Relaxed structures: W3Mo

In W3Mo, every Mo atom was replaced by Ag or Ta. Each began in the structure of W3Mo, and the atoms and the lattice relaxed within its symmetry.

W3Mo (P2/m), relaxed in PBE (VASP):
{"group": "P2/m", "cell": {"a": 2.755, "b": 4.492, "c": 5.278, "beta": 100.01}, "sites": [["Mo", "1e", 0.5, 0.5, 0], ["W", "1f", 0, 0.5, 0.5], ["W", "2m", 0.2517, 0, 0.25]]}

W3Ag (P2/m), unstable to distortion according to a learned potential, relaxed in PBE (VASP):
{"group": "P2/m", "cell": {"a": 2.7, "b": 4.551, "c": 5.446, "beta": 100.59}, "sites": [["Ag", "1e", 0.5, 0.5, 0], ["W", "1f", 0, 0.5, 0.5], ["W", "2m", 0.2478, 0, 0.2596]]}

W3Ta (P2/m), held on the lattice of W3Mo, relaxed in PBE (VASP):
{"group": "P2/m", "cell": {"a": 2.755, "b": 4.492, "c": 5.278, "beta": 100.01}, "sites": [["Ta", "1e", 0.5, 0.5, 0], ["W", "1f", 0, 0.5, 0.5], ["W", "2m", 0.2458, 0, 0.2513]]}
